Crystal record: Sn2GeSiO6 (R3)

This crystal was derived from Mg2GeSiO6 (R3; itself made from MgGeO3 by substitution) by replacing Mg by Sn.

Structure relaxed by PBEsol in the program GPAW. Also run on that structure: the hybrid HSE06@PBE (GPAW) and SCAN (VASP). Relaxed separately: the machine-learned potential SevenNet-l3i5.

Computing times, on virtual CPUs of a shared server
Method | k-points | One run
PBEsol (GPAW) | 7×7×7 | 4.2 min on 6 CPUs
SCAN (VASP) | 7×7×7 | not given
HSE06@PBE (GPAW) | 4×4×4 | 12 min on 6 CPUs
SevenNet-l3i5 | n/a | 1 s on 1 CPU
One run is the wall time to compute the 10-atom cell from scratch, at fixed geometry with those k-points, plus any analysis of its bands, orbitals and charges, which differs between methods.

The cell's proportions changed by 53% as it relaxed. The HSE06@PBE k-mesh misses a band edge, which was reached by a step of 0.15 eV along the PBEsol bands.

The crystal is trigonal (R3). Its primitive cell in POSCAR format:
Sn2GeSiO6
1.0
2.4275 1.4015 6.9578
-2.4275 1.4015 6.9578
0 -2.803 6.9578
O Sn Si Ge
6 2 1 1
Direct
0.5348 0.9242 0.1874
0.9242 0.1874 0.5348
0.1874 0.5348 0.9242
0.4364 0.0904 0.8269
0.8269 0.4364 0.0904
0.0904 0.8269 0.4364
0.6046 0.6046 0.6046
0.3953 0.3953 0.3953
0.1668 0.1668 0.1668
0.8332 0.8332 0.8332

Si has 6 O at 1.80 Å; Sn has 3 O at 2.14 Å; Ge has 6 O at 1.89 Å.

Property | Method and value
Band gap (eV) | PBEsol gives 1.98, HSE06@PBE gives 2.72, SCAN gives 2.23
Formation energy (eV/atom) | PBEsol gives −1.899, SevenNet-l3i5 gives −1.817
Volume per atom (Å³) | PBEsol gives 14.20, SevenNet-l3i5 gives 14.91
Bulk modulus (GPa) | SevenNet-l3i5 gives 35

In PBEsol the gap is indirect; the valence edge is mainly Sn s and O p; the conduction edge is mainly Sn p and O p.

At 0 K, SevenNet-l3i5 finds no imaginary vibration in a supercell of 80 atoms.